Computed properties of ScPt2Al3 (P6/mmm)

This crystal was modelled from YPt2Al3 (P6/mmm) by replacing Y by Sc.

r2SCAN: meta-GGA DFT, gave the structure
PBEsol: plane-wave DFT, relaxed for itself

Computing times, on virtual CPUs of a shared AMD EPYC server
Method | k-points | One run
r2SCAN | 9×9×10 | 45 s on 1 CPU
PBEsol | 9×9×10 | 26 s on 1 CPU
r2SCAN+SOC | 9×9×10 | 93 s on 1 CPU
HSE06 | 7×7×8 | 75 s on 4 CPUs
One run is the wall time to compute the 6-atom cell from scratch, at fixed geometry with those k-points, plus any analysis of its bands, orbitals and charges, which differs between methods.

A machine-learned potential finds that this structure, once disturbed, distorts and gains at least 66 meV per atom. The plasma energy is the unscreened one, from the bands' slopes on the Fermi surface, which was sampled on a fine grid of its own, and not on the k-mesh. It is not the plasmon's energy, which is shifted by transitions between bands. Among metals that have been measured, Drude fits to optical data mostly come within 10% of such values for simple and noble metals. They are up to about 40% lower for transition metals and their compounds, and lower still for strongly correlated ones. The mean over directions is a root mean square. Spin-orbit coupling can matter with Pt: in tests on metals with 5d elements, it lowered the plasma energy by 5% typically and 17% at most. The product ρλ of resistivity and mean free path follows from the Fermi surface alone, which was sampled on a fine grid of its own, and not on the k-mesh. It assumes one mean free path λ for all electrons, and gives neither ρ nor λ by itself. The smaller it is, the less resistivity a thin film's or wire's surfaces add. As a guide to real films it is rough: among metals that have been measured, fits to resistivity against thickness match it for some, and are larger for most, at times tenfold. The mean over directions is a harmonic one. Spin-orbit coupling can matter with Pt: in tests on W and Pt, it raised ρλ by 10 to 25%.

Property | Method and value
Formation energy (eV/atom) | r2SCAN gives −0.997, PBEsol gives −0.913
Volume per atom (Å³) | r2SCAN gives 16.58, PBEsol gives 16.42
Drude plasma energy (mean over directions), in eV | r2SCAN gives 4.96, PBEsol gives 4.84
Resistivity times mean free path, ρλ (mean over directions), in 10⁻¹⁶ Ω m² | r2SCAN gives 14.2, PBEsol gives 14.0

It has no band gap in r2SCAN. It has none in HSE06 either.

At 0 K, r2SCAN finds no imaginary vibration at the zone centre, though PBEsol finds it unstable, with imaginary vibration at the zone centre (down to 63i cm⁻¹).

{"space_group": "P6/mmm (No. 191)", "abc_angstrom": [5.246, 5.246, 4.173], "angles": [90, 90, 120], "sites": [["Al", "3g", 0, 0.5, 0.5], ["Sc", "1a", 0, 0, 0], ["Pt", "2c", 0.3333, 0.6667, 0]]}